Relaxed structures: TaFeAs

In TaFeAs, one Ta atom in 8 was replaced by Sc, V or Mo. All runs used one cell of 24 atoms, in which the atoms and the lattice relaxed.

TaFeAs (Pnma), relaxed in r2SCAN:
{"group": "Pnma", "cell": {"a": 6.256, "b": 3.724, "c": 7.038}, "sites": [["As", "4c", 0.2258, 0.75, 0.3808], ["Fe", "4c", 0.1412, 0.25, 0.5638], ["Ta", "4c", 0.0196, 0.25, 0.1794]]}

TaFeAs (Pnma), relaxed in PBEsol:
{"group": "Pnma", "cell": {"a": 6.221, "b": 3.711, "c": 7.023}, "sites": [["As", "4c", 0.2263, 0.75, 0.3802], ["Fe", "4c", 0.142, 0.25, 0.5631], ["Ta", "4c", 0.0206, 0.25, 0.1793]]}

TaFeAs (Pnma), relaxed in HSE06:
{"group": "Pnma", "cell": {"a": 6.238, "b": 3.717, "c": 6.97}, "sites": [["As", "4c", 0.2256, 0.75, 0.3834], ["Fe", "4c", 0.1389, 0.25, 0.5648], ["Ta", "4c", 0.0171, 0.25, 0.1816]]}

Sc substituting for Ta in TaFeAs (Pnma), 1 in 8, relaxed in r2SCAN:
24
Lattice="-6.2649 3.7505 -0.0128 6.2649 3.7505 0.0128 -0.0145 -3.7505 -7.0356" pbc="T T T"
Fe -2.264 0.938 -6.596
Fe 4.035 0.938 -6.549
As 1.706 0.938 -6.26
As -4.558 0.938 -6.153
Ta -0.13 -0.906 -5.771
Ta -0.13 2.781 -5.771
Ta 3.015 2.752 -4.8
Ta -3.25 2.874 -4.813
As -1.461 0.938 -4.349
As 4.88 0.938 -4.338
Fe 0.861 0.938 -3.992
Fe 0.892 4.688 -3.936
Fe -0.889 -0.949 -3.093
Fe -0.889 2.824 -3.093
As -4.851 2.826 -2.7
As 1.414 2.8 -2.688
Sc -3.037 0.938 -2.206
Ta 3.24 0.938 -2.248
Ta 0.076 4.688 -1.289
Ta 0.15 0.938 -1.247
As -1.72 2.807 -0.845
As 4.545 2.819 -0.832
Fe 2.228 2.77 -0.421
Fe -4.036 2.855 -0.434

Sc substituting for Ta in TaFeAs (Pnma), 1 in 8, relaxed in PBEsol:
24
Lattice="-6.2242 3.7346 -0.0102 6.2242 3.7346 0.0102 -0.0115 -3.7346 -7.0225" pbc="T T T"
Fe -2.24 0.934 -6.588
Fe 4.02 0.934 -6.545
As 1.7 0.934 -6.241
As -4.531 0.934 -6.14
Ta -0.134 -0.903 -5.763
Ta -0.134 2.77 -5.763
Ta 2.991 2.752 -4.786
Ta -3.233 2.85 -4.796
As -1.448 0.934 -4.342
As 4.843 0.934 -4.338
Fe 0.867 0.934 -3.98
Fe 0.89 4.668 -3.929
Fe -0.888 -0.943 -3.088
Fe -0.888 2.811 -3.088
As -4.815 2.812 -2.688
As 1.409 2.79 -2.677
Sc -3.009 0.934 -2.209
Ta 3.229 0.934 -2.246
Ta 0.083 4.668 -1.281
Ta 0.152 0.934 -1.249
As -1.709 2.794 -0.847
As 4.515 2.808 -0.837
Fe -4.016 2.844 -0.43
Fe 2.208 2.758 -0.42

Sc substituting for Ta in TaFeAs (Pnma), 1 in 8, relaxed in HSE06:
24
Lattice="-6.2532 3.743 -0.0148 6.2532 3.743 0.0148 -0.0169 -3.743 -6.9629" pbc="T T T"
Fe -2.28 0.936 -6.515
Fe 3.995 0.936 -6.479
As 1.687 0.936 -6.202
As -4.55 0.936 -6.121
Ta -0.114 -0.917 -5.695
Ta -0.114 2.788 -5.695
Ta 3.024 2.745 -4.771
Ta -3.23 2.87 -4.786
As -1.456 0.936 -4.288
As 4.865 0.936 -4.267
Fe 0.837 0.936 -3.951
Fe 0.88 4.679 -3.899
Fe -0.874 -0.948 -3.054
Fe -0.874 2.819 -3.054
As -4.84 2.822 -2.695
As 1.413 2.793 -2.68
Sc -3.046 0.936 -2.16
Ta 3.209 0.936 -2.207
Ta 0.073 4.679 -1.294
Ta 0.126 0.936 -1.249
As -1.712 2.806 -0.817
As 4.541 2.808 -0.802
Fe -4.008 2.838 -0.443
Fe 2.245 2.776 -0.428

V substituting for Ta in TaFeAs (Pnma), 1 in 8, relaxed in r2SCAN:
24
Lattice="-6.2305 3.7149 0.0043 6.2305 3.7149 -0.0043 0.0049 -3.7149 -7.0145" pbc="T T T"
Fe -2.224 0.929 -6.558
Fe 3.996 0.929 -6.577
As -4.532 0.929 -6.186
As 1.716 0.929 -6.17
Ta -0.135 -0.902 -5.76
Ta -0.135 2.76 -5.76
Ta -3.231 2.774 -4.762
Ta 3 2.798 -4.766
As 4.827 0.929 -4.357
As -1.424 0.929 -4.277
Fe 0.887 4.644 -3.97
Fe 0.886 0.929 -3.937
Fe -0.863 -0.939 -3.06
Fe -0.863 2.797 -3.06
As -4.784 2.747 -2.656
As 1.446 2.825 -2.66
V -2.988 0.929 -2.259
Ta 3.243 0.929 -2.246
Ta 0.124 0.929 -1.286
Ta 0.112 4.644 -1.251
As -1.73 2.76 -0.865
As 4.501 2.813 -0.87
Fe -4 2.78 -0.438
Fe 2.231 2.792 -0.442

V substituting for Ta in TaFeAs (Pnma), 1 in 8, relaxed in PBEsol:
24
Lattice="-6.1941 3.7039 0.0058 6.1941 3.7039 -0.0058 0.0066 -3.7039 -6.9985" pbc="T T T"
Fe 3.978 0.926 -6.572
Fe -2.203 0.926 -6.547
As -4.508 0.926 -6.166
As 1.705 0.926 -6.151
Ta -0.14 -0.898 -5.748
Ta -0.14 2.75 -5.748
Ta 2.977 2.79 -4.755
Ta -3.217 2.766 -4.75
As 4.798 0.926 -4.356
As -1.421 0.926 -4.264
Fe 0.89 4.63 -3.956
Fe 0.888 0.926 -3.922
Fe -0.861 -0.938 -3.059
Fe -0.861 2.79 -3.059
As 1.443 2.816 -2.651
As -4.751 2.74 -2.645
V -2.966 0.926 -2.249
Ta 3.232 0.926 -2.244
Ta 0.128 0.926 -1.282
Ta 0.121 4.63 -1.249
As -1.717 2.753 -0.869
As 4.477 2.803 -0.875
Fe -3.982 2.772 -0.43
Fe 2.212 2.784 -0.436

V substituting for Ta in TaFeAs (Pnma), 1 in 8, relaxed in HSE06:
24
Lattice="-6.2187 3.7035 0.0062 6.2187 3.7035 -0.0062 0.007 -3.7035 -6.9489" pbc="T T T"
Fe -2.232 0.926 -6.497
Fe 3.978 0.926 -6.505
As -4.516 0.926 -6.148
As 1.715 0.926 -6.128
Ta -0.116 -0.91 -5.692
Ta -0.116 2.761 -5.692
Ta -3.21 2.762 -4.724
Ta 3.009 2.793 -4.73
As 4.82 0.926 -4.299
As -1.414 0.926 -4.24
Fe 0.867 0.926 -3.911
Fe 0.876 4.629 -3.935
Fe -0.854 -0.931 -3.023
Fe -0.854 2.783 -3.023
As -4.776 2.737 -2.642
As 1.443 2.818 -2.648
V -2.98 0.926 -2.229
Ta 3.221 0.926 -2.213
Ta 0.107 0.926 -1.291
Ta 0.092 4.629 -1.25
As -1.73 2.75 -0.836
As 4.489 2.805 -0.842
Fe -3.978 2.767 -0.44
Fe 2.241 2.788 -0.447

Mo substituting for Ta in TaFeAs (Pnma), 1 in 8, relaxed in r2SCAN:
24
Lattice="-6.2384 3.723 0.0077 6.2384 3.723 -0.0077 0.0087 -3.723 -7.0265" pbc="T T T"
Fe -2.22 0.931 -6.557
Fe 3.996 0.931 -6.598
As -4.522 0.931 -6.194
As 1.714 0.931 -6.176
Ta -0.127 -0.926 -5.771
Ta -0.127 2.788 -5.771
Ta -3.237 2.789 -4.767
Ta 3.002 2.795 -4.775
As 4.835 0.931 -4.366
As -1.404 0.931 -4.315
Fe 0.899 4.654 -3.975
Fe 0.888 0.931 -3.943
Fe -0.866 -0.946 -3.064
Fe -0.866 2.807 -3.064
As -4.811 2.773 -2.657
As 1.427 2.812 -2.664
Mo -2.968 0.931 -2.305
Ta 3.25 0.931 -2.25
Ta 0.11 0.931 -1.275
Ta 0.133 4.654 -1.25
As -1.727 2.786 -0.851
As 4.511 2.798 -0.859
Fe -4.012 2.79 -0.432
Fe 2.227 2.794 -0.44

Mo substituting for Ta in TaFeAs (Pnma), 1 in 8, relaxed in PBEsol:
24
Lattice="-6.2031 3.7122 0.0071 6.2031 3.7122 -0.0071 0.0081 -3.7122 -7.008" pbc="T T T"
Fe 3.98 0.928 -6.588
Fe -2.202 0.928 -6.547
As -4.501 0.928 -6.175
As 1.703 0.928 -6.154
Ta -0.132 -0.922 -5.756
Ta -0.132 2.778 -5.756
Ta -3.225 2.781 -4.752
Ta 2.978 2.787 -4.759
As 4.804 0.928 -4.359
As -1.404 0.928 -4.304
Fe 0.898 4.64 -3.958
Fe 0.885 0.928 -3.93
Fe -0.868 -0.943 -3.062
Fe -0.868 2.799 -3.062
As 1.423 2.803 -2.655
As -4.78 2.766 -2.648
Mo -2.952 0.928 -2.287
Ta 3.236 0.928 -2.246
Ta 0.114 0.928 -1.273
Ta 0.143 4.64 -1.248
As -1.713 2.779 -0.854
As 4.491 2.789 -0.861
Fe -3.992 2.78 -0.427
Fe 2.211 2.788 -0.434

Mo substituting for Ta in TaFeAs (Pnma), 1 in 8, relaxed in HSE06:
24
Lattice="-6.22 3.7139 0.0117 6.22 3.7139 -0.0117 0.0133 -3.7139 -6.9624" pbc="T T T"
Fe -2.223 0.928 -6.494
Fe 3.97 0.928 -6.532
As -4.503 0.928 -6.15
As 1.706 0.928 -6.135
Ta -0.111 -0.93 -5.704
Ta -0.111 2.787 -5.704
Ta -3.207 2.782 -4.738
Ta 3.013 2.789 -4.75
As -1.394 0.928 -4.264
As 4.824 0.928 -4.312
Fe 0.878 0.928 -3.907
Fe 0.889 4.642 -3.943
Fe -0.849 -0.943 -3.029
Fe -0.849 2.8 -3.029
As 1.429 2.809 -2.652
As -4.791 2.762 -2.641
Mo -2.957 0.928 -2.287
Ta 3.232 0.928 -2.215
Ta 0.096 0.928 -1.279
Ta 0.114 4.642 -1.253
As -1.729 2.775 -0.826
As 4.491 2.795 -0.838
Fe -3.989 2.783 -0.427
Fe 2.231 2.787 -0.439
